Er4Ni9In13 (P-6m2)

The starting structure is that of Sr4Au9In13 (P-6m2), with Sr replaced by Er, and Au replaced by Ni.

VASP relaxed the atoms and the lattice in PBE, with PBE PAW potentials (Ni_pv, In_d, Er_3), a 520 eV cutoff, Gaussian smearing of 0.1 eV and 3×3×6 k-points along the computed cell's own vectors. The spins are collinear and spin–orbit coupling is left out, so no moment has an orbital part. An atom's moment is the part within a sphere round it, so the atoms' moments needn't add up to the cell's.

Computing times, on virtual CPUs of a shared Intel Xeon server
Method | k-points | Work | Runs | Total CPU time
PBE (VASP) | 3×3×6 | 1 cell of 26 atoms, relaxed | 4 | 10 h
A total includes any relaxation, mostly from another method's geometry, and further runs for band edges, spin states, other properties or references, whose cells and meshes can differ.

The 4f electrons of Er are frozen in the core, as in Er³⁺, so no computed moment includes theirs. By Hund's rules the free ion has 9 μB, from spin and orbit together, and a crystal's field can lower that. The PBE formation energy is against the pure elements, each relaxed by the same method, and has no fitted corrections. In a test on known compounds, such values lay typically 0.05 eV per atom from measured enthalpies, and over 0.18 in one case of ten. It doesn't show whether the crystal is stable against other compounds.

Net spin moment of the 26-atom cell, without the 4f electrons of Er: PBE gives 0.00 μB
Formation energy: PBE gives −0.244 eV/atom
Volume: PBE gives 19.52 Å³ per atom

In PBE the state given has no atom with a moment of 0.1 μB or more, and no gap or one of under 0.1 eV. Its spins started with sizes of 1.5 μB on Ni. The crystal was first relaxed from a start with parallel spins, and two other patterns of signs were then tried at that geometry. Both ended with much the same moments as the first. An order that wasn't tried may lie lower. The relaxation kept the symmetry of the atoms and their starting spins. Any distortions of under 0.02 Å were then averaged out.

The crystal is hexagonal (P-6m2). Its 26-atom cell in fractional coordinates:
a, b, c = 11.831, 11.831, 4.186 Å; α, β, γ = 90°, 90°, 120°
Ni 0.1197 0.8803 0
Ni 0.5163 0.2582 0
Ni 0.1197 0.2395 0
Ni 0.7418 0.4837 0
Ni 0.7418 0.2582 0
Ni 0.45 0.8999 0.5
Ni 0.7605 0.8803 0
Ni 0.45 0.55 0.5
Ni 0.1001 0.55 0.5
In 0.6263 0.6283 0
In 0.3717 0.998 0
In 0.6263 0.998 0
In 0.002 0.3737 0
In 0.8375 0.4188 0.5
In 0.5812 0.1625 0.5
In 0.3717 0.3737 0
In 0.1976 0.3952 0.5
In 0.5812 0.4188 0.5
In 0.002 0.6283 0
In 0.1976 0.8024 0.5
In 0.6048 0.8024 0.5
In 0 0 0
Er 0.8768 0.1232 0.5
Er 0.2464 0.1232 0.5
Er 0.8768 0.7536 0.5
Er 0.3333 0.6667 0

Spin moments in μB, without the 4f electrons of Er, in the same order of atoms:
PBE: 0.00 0.00 0.00 0.00 0.00 0.00 0.00 0.00 0.00 0.00 0.00 0.00 0.00 0.00 0.00 0.00 0.00 0.00 0.00 0.00 0.00 0.00 0.00 0.00 0.00 0.00